Relaxed structures: Si2GeO6

Biaxial strain was applied to Si2GeO6 in the (100) plane. Positive strain is tensile. Indices refer to the conventional cell of the ordered crystal (C222). On the hexagonal axes of the simpler crystal in which Ge and Si aren't told apart, (100) is of the type {11-20}. The atoms and the rest of the lattice relaxed, so that the only stress is the imposed one.

Si2GeO6 (C222), -2% biaxial strain in the (100) plane, relaxed in PBEsol (Quantum ESPRESSO):
{"group": "C222", "cell": {"a": 5.245, "b": 8.864, "c": 5.554}, "sites": [["Ge", "2b", 0, 0.5, 0], ["O", "4h", 0, 0.2181, 0.5], ["O", "8l", 0.2113, 0.3985, 0.1751], ["Si", "4k", 0.25, 0.25, 0.339]]}

Si2GeO6 (C222), -1% biaxial strain in the (100) plane, relaxed in PBEsol (Quantum ESPRESSO):
{"group": "C222", "cell": {"a": 5.194, "b": 8.954, "c": 5.61}, "sites": [["Ge", "2c", 0, 0.5, 0.5], ["O", "4g", 0, 0.2178, 0], ["O", "8l", 0.2098, 0.397, 0.6741], ["Si", "4k", 0.25, 0.25, 0.8373]]}

Si2GeO6 (C222), +1% biaxial strain in the (100) plane, relaxed in PBEsol (Quantum ESPRESSO):
{"group": "C222", "cell": {"a": 5.093, "b": 9.135, "c": 5.724}, "sites": [["Ge", "2b", 0, 0.5, 0], ["O", "4h", 0, 0.2166, 0.5], ["O", "8l", 0.2061, 0.3941, 0.173], ["Si", "4k", 0.25, 0.25, 0.3345]]}

Si2GeO6 (C222), +2% biaxial strain in the (100) plane, relaxed in PBEsol (Quantum ESPRESSO):
{"group": "C222", "cell": {"a": 5.043, "b": 9.226, "c": 5.78}, "sites": [["Ge", "2b", 0, 0.5, 0], ["O", "4h", 0, 0.2157, 0.5], ["O", "8l", 0.2039, 0.3928, 0.1727], ["Si", "4k", 0.25, 0.25, 0.3333]]}

Si2GeO6 (C222), +2% biaxial strain in the (100) plane, other dimensions held, relaxed in PBEsol (Quantum ESPRESSO):
{"group": "C222", "cell": {"a": 5.143, "b": 9.226, "c": 5.78}, "sites": [["Ge", "2b", 0, 0.5, 0], ["O", "4h", 0, 0.2177, 0.5], ["O", "8l", 0.2009, 0.3926, 0.1736], ["Si", "4k", 0.25, 0.25, 0.3353]]}
